BaSrCo2F8 (P21/m)

The starting structure is that of Ba2Mn2F7Cl (P21/m), with Mn replaced by Co, Cl replaced by F, and the Ba on one of its sites replaced by Sr.

VASP relaxed the atoms and the lattice in PBE+U, with PBE PAW potentials (F, Co, Sr_sv, Ba_sv_GW), a 520 eV cutoff, Gaussian smearing of 0.05 eV, U = 3.32 eV on Co d and 3×4×3 k-points along the computed cell's own vectors. r2SCAN was run once at that geometry, with no U, from the same starting spins. The spins are collinear and spin–orbit coupling is left out, so no moment has an orbital part. An atom's moment is the part within a sphere round it, so the atoms' moments needn't add up to the cell's. In a test, such moments on V to Ni lay typically 0.2 to 0.4 μB from measured ordered moments. In a test, a search of spin orders like the one below ended with antiparallel spins for three in four known antiferromagnets, and with parallel ones for seven in eight ferromagnets.

Computing times, on virtual CPUs of a shared server
Method | k-points | Work | Runs | Total CPU time
PBE+U (VASP) | 3×4×3 | 1 cell of 24 atoms, relaxed | 6 | 50 h
r2SCAN (VASP) | 3×4×3 | 1 cell of 24 atoms, fixed geometry | 1 | 14 h
A total includes any relaxation, mostly from another method's geometry, and further runs for band edges, spin states, other properties or references, whose cells and meshes can differ.

A machine-learned potential finds that the relaxed structure, once disturbed, distorts and gains about 19 meV per atom or more. The atoms moved far, or the cell changed much in shape, as it relaxed. So its bonds may not be those of the starting structure. The PBE+U formation energy is against the pure elements, each relaxed by the same method but with no U on Co. It includes the fitted corrections of Wang et al. (2021) that the Materials Project uses: −0.462 eV for each F and −1.638 eV for each Co. In a test on known compounds, such values lay typically 0.05 eV per atom from measured enthalpies, and over 0.18 in one case of ten. It doesn't show whether the crystal is stable against other compounds.

The crystal is monoclinic (P21/m). Its 24-atom cell in fractional coordinates:
a, b, c = 7.859, 5.831, 8.276 Å; α, β, γ = 90°, 105.48°, 90°
F 0.0167 0.0072 0.8086
F 0.9833 0.9928 0.1914
F 0.9833 0.5072 0.1914
F 0.0167 0.4928 0.8086
F 0.3783 0.994 0.8297
F 0.6217 0.006 0.1703
F 0.6217 0.494 0.1703
F 0.3783 0.506 0.8297
F 0.8616 0.25 0.4619
F 0.1384 0.75 0.5381
F 0.6458 0.498 0.6399
F 0.3542 0.502 0.3601
F 0.3542 0.998 0.3601
F 0.6458 0.002 0.6399
F 0.7662 0.25 0.9343
F 0.2338 0.75 0.0657
Co 0.8385 0.25 0.7031
Co 0.1615 0.75 0.2969
Co 0.8139 0.25 0.2015
Co 0.1861 0.75 0.7985
Sr 0.3771 0.25 0.602
Sr 0.6229 0.75 0.398
Ba 0.2788 0.25 0.0658
Ba 0.7212 0.75 0.9342

Spin moments in μB, in the same order of atoms:
PBE+U: 0.00 0.00 0.00 0.00 −0.03 −0.03 −0.03 −0.03 0.00 0.00 0.02 0.02 0.02 0.02 0.00 0.00 2.77 2.77 −2.78 −2.78 0.00 0.00 0.00 0.00
r2SCAN: 0.00 0.00 0.00 0.00 −0.03 −0.03 −0.03 −0.03 0.01 0.01 0.03 0.03 0.03 0.03 0.00 0.00 2.74 2.74 −2.74 −2.74 0.00 0.00 0.00 0.00

Property | Method and value
Net spin moment of the 24-atom cell | PBE+U gives 0.00 μB, r2SCAN gives 0.00 μB
Formation energy | PBE+U gives −3.268 eV/atom
Volume | PBE+U gives 15.23 Å³ per atom

In PBE+U the state given has antiparallel spins that cancel, and a gap at the computed k-points. Its spins started with sizes of 4 μB on Co. The crystal was first relaxed from a start with parallel spins, and two other patterns of signs were then tried at that geometry. The lower lay 22 meV per atom of Co below the first state, so it was relaxed in its turn and is the one given. The first had parallel spins, with a net moment of 12.00 μB for this cell. An order that wasn't tried may lie lower. The relaxation kept the symmetry of the atoms and their starting spins. Any distortions of under 0.02 Å were then averaged out.